Relaxed structures: KCdCO3H

In KCdCO3H, every K atom was replaced by Rb, Ag or Cs. Each began in the structure of KCdCO3H, and the atoms and the lattice relaxed within its symmetry.

KCdCO3H (P-6m2), unstable to distortion according to a learned potential, relaxed in PBEsol (VASP):
{"group": "P-6m2", "cell": {"a": 5.288, "c": 3.831}, "sites": [["C", "1b", 0, 0, 0.5], ["Cd", "1d", "1/3", "2/3", 0.5], ["H", "1c", "1/3", "2/3", 0], ["K", "1e", "2/3", "1/3", 0], ["O", "3k", 0.2823, 0.1411, 0.5]]}

KCdCO3H (P-6m2), unstable to distortion according to a learned potential, relaxed in vdW-DF-cx (SIESTA):
{"group": "P-6m2", "cell": {"a": 5.266, "c": 3.863}, "sites": [["C", "1b", 0, 0, 0.5], ["Cd", "1d", "1/3", "2/3", 0.5], ["H", "1c", "1/3", "2/3", 0], ["K", "1e", "2/3", "1/3", 0], ["O", "3k", 0.2864, 0.1432, 0.5]]}

RbCdCO3H (P-6m2), unstable to distortion according to a learned potential, relaxed in PBEsol (VASP):
{"group": "P-6m2", "cell": {"a": 5.363, "c": 3.993}, "sites": [["C", "1b", 0, 0, 0.5], ["Cd", "1d", "1/3", "2/3", 0.5], ["H", "1c", "1/3", "2/3", 0], ["O", "3k", 0.2782, 0.1391, 0.5], ["Rb", "1e", "2/3", "1/3", 0]]}

RbCdCO3H (P-6m2), unstable to distortion according to a learned potential, relaxed in vdW-DF-cx (SIESTA):
{"group": "P-6m2", "cell": {"a": 5.325, "c": 4.045}, "sites": [["C", "1b", 0, 0, 0.5], ["Cd", "1d", "1/3", "2/3", 0.5], ["H", "1c", "1/3", "2/3", 0], ["O", "3k", 0.283, 0.1415, 0.5], ["Rb", "1e", "2/3", "1/3", 0]]}

AgCdCO3H (P-6m2), unstable to distortion according to a learned potential, relaxed in PBEsol (VASP):
{"group": "P-6m2", "cell": {"a": 5.136, "c": 3.656}, "sites": [["Ag", "1e", "2/3", "1/3", 0], ["C", "1b", 0, 0, 0.5], ["Cd", "1d", "1/3", "2/3", 0.5], ["H", "1c", "1/3", "2/3", 0], ["O", "3k", 0.2917, 0.1458, 0.5]]}

AgCdCO3H (P-6m2), unstable to distortion according to a learned potential, relaxed in vdW-DF-cx (SIESTA):
{"group": "P-6m2", "cell": {"a": 5.139, "c": 3.672}, "sites": [["Ag", "1e", "2/3", "1/3", 0], ["C", "1b", 0, 0, 0.5], ["Cd", "1d", "1/3", "2/3", 0.5], ["H", "1c", "1/3", "2/3", 0], ["O", "3k", 0.2944, 0.1472, 0.5]]}

CsCdCO3H (P-6m2), unstable to distortion according to a learned potential, relaxed in PBEsol (VASP):
{"group": "P-6m2", "cell": {"a": 5.462, "c": 4.226}, "sites": [["C", "1b", 0, 0, 0.5], ["Cd", "1d", "1/3", "2/3", 0.5], ["Cs", "1e", "2/3", "1/3", 0], ["H", "1c", "1/3", "2/3", 0], ["O", "3k", 0.2731, 0.1366, 0.5]]}

CsCdCO3H (P-6m2), unstable to distortion according to a learned potential, relaxed in vdW-DF-cx (SIESTA):
{"group": "P-6m2", "cell": {"a": 5.373, "c": 4.331}, "sites": [["C", "1b", 0, 0, 0.5], ["Cd", "1d", "1/3", "2/3", 0.5], ["Cs", "1e", "2/3", "1/3", 0], ["H", "1c", "1/3", "2/3", 0], ["O", "3k", 0.2805, 0.1403, 0.5]]}

RbCdCO3H (P-6m2), held on the lattice of KCdCO3H, relaxed in r2SCAN (VASP):
{"group": "P-6m2", "cell": {"a": 5.293, "c": 3.857}, "sites": [["C", "1b", 0, 0, 0.5], ["Cd", "1d", "1/3", "2/3", 0.5], ["H", "1c", "1/3", "2/3", 0], ["O", "3k", 0.2798, 0.1399, 0.5], ["Rb", "1e", "2/3", "1/3", 0]]}

RbCdCO3H (P-6m2), held on the lattice of KCdCO3H, relaxed in PBEsol (VASP):
{"group": "P-6m2", "cell": {"a": 5.288, "c": 3.831}, "sites": [["C", "1b", 0, 0, 0.5], ["Cd", "1d", "1/3", "2/3", 0.5], ["H", "1c", "1/3", "2/3", 0], ["O", "3k", 0.2809, 0.1404, 0.5], ["Rb", "1e", "2/3", "1/3", 0]]}

RbCdCO3H (P-6m2), held on the lattice of KCdCO3H, relaxed in vdW-DF-cx (SIESTA):
{"group": "P-6m2", "cell": {"a": 5.266, "c": 3.862}, "sites": [["C", "1b", 0, 0, 0.5], ["Cd", "1d", "1/3", "2/3", 0.5], ["H", "1c", "1/3", "2/3", 0], ["O", "3k", 0.2848, 0.1424, 0.5], ["Rb", "1e", "2/3", "1/3", 0]]}
